Relaxed structures: InBAsSb

Biaxial strain was applied to InBAsSb in the (001) plane. Positive strain is tensile. Indices refer to the conventional cell of the ordered crystal (Pmm2). The atoms and the rest of the lattice relaxed, so that the only stress is the imposed one.

InBAsSb (Pmm2), relaxed in PBEsol (GPAW):
{"group": "Pmm2", "cell": {"a": 3.428, "b": 4.049, "c": 6.42}, "sites": [["As", "1c", 0.5, 0, 0.8043], ["B", "1a", 0, 0, 0.9839], ["In", "1d", 0.5, 0.5, 0.5414], ["Sb", "1b", 0, 0.5, 0.1704]]}

InBAsSb (Pmm2), -1% biaxial strain in the (001) plane, relaxed in PBEsol (GPAW):
{"group": "Pmm2", "cell": {"a": 3.394, "b": 4.007, "c": 6.49}, "sites": [["As", "1c", 0.5, 0, 0.8048], ["B", "1a", 0, 0, 0.9833], ["In", "1d", 0.5, 0.5, 0.541], ["Sb", "1b", 0, 0.5, 0.1708]]}

InBAsSb (Pmm2), -0.5% biaxial strain in the (001) plane, relaxed in PBEsol (GPAW):
{"group": "Pmm2", "cell": {"a": 3.411, "b": 4.027, "c": 6.455}, "sites": [["As", "1c", 0.5, 0, 0.8046], ["B", "1a", 0, 0, 0.9836], ["In", "1d", 0.5, 0.5, 0.5412], ["Sb", "1b", 0, 0.5, 0.1706]]}

InBAsSb (Pmm2), +0.5% biaxial strain in the (001) plane, relaxed in PBEsol (GPAW):
{"group": "Pmm2", "cell": {"a": 3.446, "b": 4.068, "c": 6.381}, "sites": [["As", "1c", 0.5, 0, 0.8039], ["B", "1a", 0, 0, 0.9843], ["In", "1d", 0.5, 0.5, 0.5416], ["Sb", "1b", 0, 0.5, 0.1703]]}

InBAsSb (Pmm2), +1% biaxial strain in the (001) plane, relaxed in PBEsol (GPAW) (doubtful):
{"group": "Pmm2", "cell": {"a": 3.463, "b": 4.088, "c": 6.319}, "sites": [["As", "1c", 0.5, 0, 0.8032], ["B", "1a", 0, 0, 0.9853], ["In", "1d", 0.5, 0.5, 0.5415], ["Sb", "1b", 0, 0.5, 0.17]]}

InBAsSb (Pmm2), +1% biaxial strain in the (001) plane, other dimensions held, relaxed in PBEsol (GPAW):
{"group": "Pmm2", "cell": {"a": 3.463, "b": 4.088, "c": 6.421}, "sites": [["As", "1c", 0.5, 0, 0.8043], ["B", "1a", 0, 0, 0.9836], ["In", "1d", 0.5, 0.5, 0.5418], ["Sb", "1b", 0, 0.5, 0.1702]]}
